Relaxed structures: Ag2CdSnSe3Te

The Sn and Cd atoms of Ag2CdSnSe3Te were arranged in different patterns on the sites that they share. All patterns used one cell of 16 atoms with 4 of these sites, and the atoms and the lattice relaxed.

Ag2CdSnSe3Te (Cm), relaxed in r2SCAN (VASP):
{"group": "Cm", "cell": {"a": 8.732, "b": 8.585, "c": 7.61, "beta": 124.44}, "sites": [["Ag", "4b", 0.497, 0.266, 0.9983], ["Cd", "2a", 0.0076, 0.5, 0.5198], ["Se", "2a", 0.1348, 0, 0.2731], ["Se", "4b", 0.1315, 0.2403, 0.7617], ["Sn", "2a", 0.0174, 0, 0.5151], ["Te", "2a", 0.1336, 0.5, 0.2483]]}

Ag2CdSnSe3Te (Amm2), relaxed in PBEsol (VASP):
{"group": "Amm2", "cell": {"a": 8.558, "b": 8.769, "c": 12.228}, "sites": [["Ag", "4c", 0.2361, 0, 0.9971], ["Ag", "4c", 0.2633, 0, 0.4977], ["Cd", "4e", 0.5, 0.2422, 0.7472], ["Se", "2a", 0, 0, 0.136], ["Se", "2b", 0.5, 0, 0.6259], ["Se", "8f", 0.2478, 0.2498, 0.8847], ["Sn", "4d", 0, 0.2425, 0.2669], ["Te", "2a", 0, 0, 0.6254], ["Te", "2b", 0.5, 0, 0.1186]]}

Ag2CdSnSe3Te (Ama2), relaxed in PBEsol (VASP):
{"group": "Ama2", "cell": {"a": 8.719, "b": 8.618, "c": 12.197}, "sites": [["Ag", "8c", 0.0126, 0.2548, 0.7486], ["Cd", "4b", 0.25, 0.0103, 0.4782], ["Se", "4a", 0, 0, 0.3659], ["Se", "4a", 0, 0, 0.8692], ["Se", "4b", 0.25, 0.2479, 0.6201], ["Sn", "4b", 0.25, 0.4943, 0.5003], ["Te", "4b", 0.25, 0.2597, 0.1287]]}
